Hf3ReS8 (Pmm2)

Hf3ReS8 was derived from Mo3ReS8 (Pmm2; itself made from MoS2 by substitution) by replacing Mo by Hf.

How was it computed?
We optimised the atoms and lattice with plane-wave PBE+D3(BJ), keeping the symmetry. For comparison we relaxed it with r2SCAN+D3(BJ).

Computing times, on virtual CPUs of a shared Intel Xeon (Granite Rapids) server
Method | k-points | One run
PBE+D3(BJ) | 9×3×5 | 74 s on 2 CPUs
r2SCAN+D3(BJ) | 9×3×5 | 1.9 min on 1 CPU
One run is the wall time to compute the 12-atom cell from scratch, at fixed geometry with those k-points, plus any analysis of its bands, orbitals and charges, which differs between methods.

The density of states is a broadened average over interpolated bands, and can be 20% or more from the value at the Fermi level itself. The formation energy's elemental references include the S8 molecule.

What does the calculation predict?
Formation energy (eV/atom): PBE+D3(BJ) gives −1.244
Volume per atom (Å³): PBE+D3(BJ) gives 20.11, r2SCAN+D3(BJ) gives 20.74
Density of states within 0.4 eV of E_F (states/eV per atom): PBE+D3(BJ) gives 0.25, r2SCAN+D3(BJ) gives 0.18

It has no band gap in PBE+D3(BJ), and the states at the Fermi level are mainly S p, Hf d and Re d.

Where are the atoms?
The crystal is orthorhombic (Pmm2). Its primitive cell in JSON:
{"lattice_angstrom": [[3.3857, 0.0, 0.0], [0.0, 12.0301, 0.0], [0.0, 0.0, 5.9235]], "species": ["S", "S", "S", "S", "S", "S", "S", "S", "Hf", "Hf", "Hf", "Re"], "fractional": [[0.5, 0.3675, 0.1669], [0.5, 0.1234, 0.8131], [0.5, 0.6325, 0.1669], [0.5, 0.8766, 0.8131], [0.0, 0.3676, 0.6675], [0.0, 0.1294, 0.3498], [0.0, 0.6324, 0.6675], [0.0, 0.8706, 0.3498], [0.5, 0.0, 0.1739], [0.5, 0.5, 0.8351], [0.0, 0.5, 0.3351], [0.0, 0.0, 0.6614]]}